Crystal record: W3MoRu2 (Cmmm)

This crystal was modelled from Nb3MoRu2 (Cmmm) by replacing Nb by W.

How was it computed?
Structure relaxed by r2SCAN in our DFT code. Relaxed separately: PBEsol (our DFT code).

Computing times, on virtual CPUs of a shared Intel Xeon server
Method | k-points | One run
r2SCAN (our DFT code) | 9×9×12 | 3.1 min on 1 CPU
PBEsol (our DFT code) | 9×9×12 | 80 s on 1 CPU
revTPSS (VASP) | 9×9×12 | not given
MS0 (VASP) | 9×9×12 | not given
HSE06 (our DFT code) | 7×7×10 | 89 s on 6 CPUs
One run is the wall time to compute the 6-atom cell from scratch, at fixed geometry with those k-points, plus any analysis of its bands, orbitals and charges, which differs between methods.

A machine-learned potential finds that this structure, once disturbed, distorts and gains at least 27 meV per atom. The plasma energy is the unscreened one, from the bands' slopes on the Fermi surface, which was sampled on a fine grid of its own, and not on the k-mesh. It is not the plasmon's energy, which is shifted by transitions between bands. Among metals that have been measured, Drude fits to optical data mostly come within 10% of such values for simple and noble metals. They are up to about 40% lower for transition metals and their compounds, and lower still for strongly correlated ones. The mean over directions is a root mean square. Spin-orbit coupling can matter with W: in tests on metals with 5d elements, it lowered the plasma energy by 5% typically and 17% at most. The product ρλ of resistivity and mean free path follows from the Fermi surface alone, which was sampled on a fine grid of its own, and not on the k-mesh. It assumes one mean free path λ for all electrons, and gives neither ρ nor λ by itself. The smaller it is, the less resistivity a thin film's or wire's surfaces add. As a guide to real films it is rough: among metals that have been measured, fits to resistivity against thickness match it for some, and are larger for most, at times tenfold. The mean over directions is a harmonic one. Spin-orbit coupling can matter with W: in tests on W and Pt, it raised ρλ by 10 to 25%.

What does the calculation predict?
Property | Method and value
Formation energy (eV/atom) | r2SCAN gives 0.190, PBEsol gives 0.179
Volume per atom (Å³) | r2SCAN gives 15.17, PBEsol gives 14.96
Drude plasma energy (mean over directions), in eV | r2SCAN gives 4.57, PBEsol gives 4.65
Resistivity times mean free path, ρλ (mean over directions), in 10⁻¹⁶ Ω m² | r2SCAN gives 10.1, PBEsol gives 9.7

It has no band gap in r2SCAN, and the states at the Fermi level are mainly W d and Ru d. It has none in HSE06 either.

What is known of its stability?
At 0 K, PBEsol finds it unstable, with imaginary vibration at the zone centre (down to 56i cm⁻¹). In r2SCAN it is unstable against its elements.

Where are the atoms?
The crystal is orthorhombic, Cmmm (No. 65), with a = 4.404 Å, b = 13.462 Å, c = 3.070 Å. Its sites are W 2a (0, 0, 0), 4i (0, 0.3434, 0); Mo 2c (0, 1/2, 1/2); Ru 4j (0, 0.1794, 1/2).